Relaxed structures: BaCo2AsPO8

Biaxial strain was applied to BaCo2AsPO8 in the (0001) plane. Positive strain is tensile. The atoms and the rest of the lattice relaxed, so that the only stress is the imposed one.

BaCo2AsPO8 (R3), -1% biaxial strain in the (0001) plane, spin-polarized, relaxed in PBE (VASP):
{"group": "R3", "cell": {"a": 4.854, "c": 24.787}, "sites": [["As", "3a", 0, 0, 0.0726], ["Ba", "3a", 0, 0, 0.5051], ["Co", "3a", 0, 0, 0.3302], ["Co", "3a", 0, 0, 0.6663], ["O", "3a", 0, 0, 0.1412], ["O", "3a", 0, 0, 0.8649], ["O", "9b", 0.0032, 0.6758, 0.3837], ["O", "9b", 0.0318, 0.3572, 0.6139], ["P", "3a", 0, 0, 0.9268]]}

BaCo2AsPO8 (R3), -2% biaxial strain in the (0001) plane, spin-polarized, relaxed in PBE (VASP):
{"group": "R3", "cell": {"a": 4.805, "c": 25.13}, "sites": [["As", "3a", 0, 0, 0.9276], ["Ba", "3a", 0, 0, 0.4945], ["Co", "3a", 0, 0, 0.3339], ["Co", "3a", 0, 0, 0.6696], ["O", "3a", 0, 0, 0.1341], ["O", "3a", 0, 0, 0.8598], ["O", "9b", 0.0072, 0.3115, 0.0528], ["O", "9b", 0.0106, 0.6722, 0.2831], ["P", "3a", 0, 0, 0.073]]}

BaCo2AsPO8 (R3), -3% biaxial strain in the (0001) plane, spin-polarized, relaxed in PBE (VASP):
{"group": "R3", "cell": {"a": 4.756, "c": 25.465}, "sites": [["As", "3a", 0, 0, 0.9276], ["Ba", "3a", 0, 0, 0.4941], ["Co", "3a", 0, 0, 0.3341], ["Co", "3a", 0, 0, 0.6694], ["O", "3a", 0, 0, 0.1331], ["O", "3a", 0, 0, 0.8606], ["O", "9b", 0.0065, 0.3136, 0.0529], ["O", "9b", 0.0122, 0.6744, 0.2832], ["P", "3a", 0, 0, 0.0727]]}

BaCo2AsPO8 (R3), -3% biaxial strain in the (0001) plane, other dimensions held, spin-polarized, relaxed in PBE (VASP):
{"group": "R3", "cell": {"a": 4.756, "c": 24.478}, "sites": [["As", "3a", 0, 0, 0.9255], ["Ba", "3a", 0, 0, 0.4957], ["Co", "3a", 0, 0, 0.3339], ["Co", "3a", 0, 0, 0.6697], ["O", "3a", 0, 0, 0.1374], ["O", "3a", 0, 0, 0.8562], ["O", "9b", 0.0072, 0.3137, 0.0542], ["O", "9b", 0.0136, 0.6748, 0.2813], ["P", "3a", 0, 0, 0.075]]}
